Relaxed structures: Mo2CoB2

In Mo2CoB2, every Co atom was replaced by Ni, Cu or Pt. Each began in the structure of Mo2CoB2, and the atoms and the lattice relaxed within its symmetry.

Mo2CoB2 (Immm), relaxed in r2SCAN+SOC:
{"group": "Immm", "cell": {"a": 3.155, "b": 4.538, "c": 7.077}, "sites": [["B", "4g", 0, 0.2943, 0], ["Co", "2b", 0, 0.5, 0.5], ["Mo", "4i", 0, 0, 0.2993]]}

Mo2NiB2 (Immm), relaxed in r2SCAN:
{"group": "Immm", "cell": {"a": 3.178, "b": 4.541, "c": 7.078}, "sites": [["B", "4g", 0, 0.297, 0], ["Mo", "4i", 0, 0, 0.3005], ["Ni", "2b", 0, 0.5, 0.5]]}

Mo2NiB2 (Immm), relaxed in PBEsol:
{"group": "Immm", "cell": {"a": 3.167, "b": 4.523, "c": 7.046}, "sites": [["B", "4g", 0, 0.2965, 0], ["Mo", "4i", 0, 0, 0.3003], ["Ni", "2b", 0, 0.5, 0.5]]}

Mo2NiB2 (Immm), relaxed in r2SCAN+SOC:
{"group": "Immm", "cell": {"a": 3.177, "b": 4.541, "c": 7.078}, "sites": [["B", "4g", 0, 0.297, 0], ["Mo", "4i", 0, 0, 0.3005], ["Ni", "2b", 0, 0.5, 0.5]]}

Mo2CuB2 (Immm), relaxed in PBEsol:
{"group": "Immm", "cell": {"a": 3.178, "b": 4.581, "c": 7.092}, "sites": [["B", "4g", 0, 0.3047, 0], ["Cu", "2b", 0, 0.5, 0.5], ["Mo", "4i", 0, 0, 0.2997]]}

Mo2CuB2 (Immm), relaxed in r2SCAN+SOC:
{"group": "Immm", "cell": {"a": 3.189, "b": 4.598, "c": 7.133}, "sites": [["B", "4g", 0, 0.3057, 0], ["Cu", "2b", 0, 0.5, 0.5], ["Mo", "4i", 0, 0, 0.2998]]}

Mo2PtB2 (Immm), relaxed in PBEsol:
{"group": "Immm", "cell": {"a": 3.238, "b": 4.733, "c": 7.372}, "sites": [["B", "4g", 0, 0.3149, 0], ["Mo", "4i", 0, 0, 0.3073], ["Pt", "2b", 0, 0.5, 0.5]]}

Mo2PtB2 (Immm), relaxed in r2SCAN+SOC:
{"group": "Immm", "cell": {"a": 3.247, "b": 4.755, "c": 7.412}, "sites": [["B", "4g", 0, 0.3155, 0], ["Mo", "4i", 0, 0, 0.3079], ["Pt", "2b", 0, 0.5, 0.5]]}

Mo2PtB2 (Immm), held on the lattice of Mo2CoB2, relaxed in r2SCAN:
{"group": "Immm", "cell": {"a": 3.155, "b": 4.538, "c": 7.077}, "sites": [["B", "4g", 0, 0.3139, 0], ["Mo", "4i", 0, 0, 0.304], ["Pt", "2b", 0, 0.5, 0.5]]}

Mo2PtB2 (Immm), held on the lattice of Mo2CoB2, relaxed in PBEsol:
{"group": "Immm", "cell": {"a": 3.146, "b": 4.518, "c": 7.047}, "sites": [["B", "4g", 0, 0.3133, 0], ["Mo", "4i", 0, 0, 0.3036], ["Pt", "2b", 0, 0.5, 0.5]]}

Mo2PtB2 (Immm), held on the lattice of Mo2CoB2, relaxed in r2SCAN+SOC:
{"group": "Immm", "cell": {"a": 3.155, "b": 4.538, "c": 7.077}, "sites": [["B", "4g", 0, 0.3137, 0], ["Mo", "4i", 0, 0, 0.3039], ["Pt", "2b", 0, 0.5, 0.5]]}
